Tm2V17B2 (C2/m)

The starting structure is that of Ce2Mn17C2 (C2/m), with Ce replaced by Tm, Mn replaced by V, and C replaced by B.

VASP relaxed the atoms and the lattice in PBE, with PBE PAW potentials (B, V_pv, Tm_3), a 520 eV cutoff, Gaussian smearing of 0.1 eV and 4×4×4 k-points along the computed cell's own vectors. The spins are collinear and spin–orbit coupling is left out, so no moment has an orbital part. An atom's moment is the part within a sphere round it, so the atoms' moments needn't add up to the cell's.

Computing times, on virtual CPUs of a shared server
Method | k-points | Work | Runs | Total CPU time
PBE (VASP) | 4×4×4 | 1 cell of 21 atoms, relaxed | 3 | 3.3 h
A total includes any relaxation, mostly from another method's geometry, and further runs for band edges, spin states, other properties or references, whose cells and meshes can differ.

The 4f electrons of Tm are frozen in the core, as in Tm³⁺, so no computed moment includes theirs. By Hund's rules the free ion has 7 μB, from spin and orbit together, and a crystal's field can lower that. The PBE formation energy is against the pure elements, each relaxed by the same method, and has no fitted corrections. In a test on known compounds, such values lay typically 0.05 eV per atom from measured enthalpies, and over 0.18 in one case of ten.

The crystal is monoclinic (C2/m). Its 21-atom cell in JSON:
{"lattice_angstrom": [[5.1142, -4.3975, -0.04], [5.1142, 4.3975, -0.04], [-1.0877, 0.0, 6.9033]], "species": ["B", "B", "V", "V", "V", "V", "V", "V", "V", "V", "V", "V", "V", "V", "V", "V", "V", "V", "V", "Tm", "Tm"], "fractional": [[0.0, 0.5, 0.5], [0.5, 0.0, 0.5], [0.9052, 0.9052, 0.1029], [0.0948, 0.0948, 0.8971], [0.7017, 0.2983, 0.0], [0.0049, 0.7266, 0.7327], [0.2735, 0.9951, 0.2673], [0.9951, 0.2735, 0.2673], [0.7266, 0.0049, 0.7327], [0.2983, 0.7017, 0.0], [0.3439, 0.8423, 0.6576], [0.3453, 0.3453, 0.1346], [0.8423, 0.3439, 0.6576], [0.6561, 0.1577, 0.3424], [0.6547, 0.6547, 0.8654], [0.1577, 0.6561, 0.3424], [0.0, 0.0, 0.5], [0.5, 0.0, 0.0], [0.0, 0.5, 0.0], [0.6658, 0.6658, 0.3382], [0.3342, 0.3342, 0.6618]]}

Spin moments in μB, without the 4f electrons of Tm, in the same order of atoms:
PBE: 0.00 0.00 0.00 0.00 0.00 0.00 0.00 0.00 0.00 0.00 0.00 0.00 0.00 0.00 0.00 0.00 0.00 0.00 0.00 0.00 0.00

Net spin moment of the 21-atom cell, without the 4f electrons of Tm: PBE gives 0.00 μB
Formation energy: PBE gives 0.070 eV/atom
Volume: PBE gives 14.77 Å³ per atom

In PBE the state given has no atom with a moment of 0.1 μB or more, and no gap or one of under 0.1 eV. Its spins started with sizes of 2.5 μB on V. The crystal was relaxed from a start with parallel spins. No antiparallel start was tried, and one might keep its moments. The relaxation kept the symmetry of the atoms and their starting spins. Any distortions of under 0.02 Å were then averaged out.

As the formation energy is positive, the crystal is unstable against its elements in this method.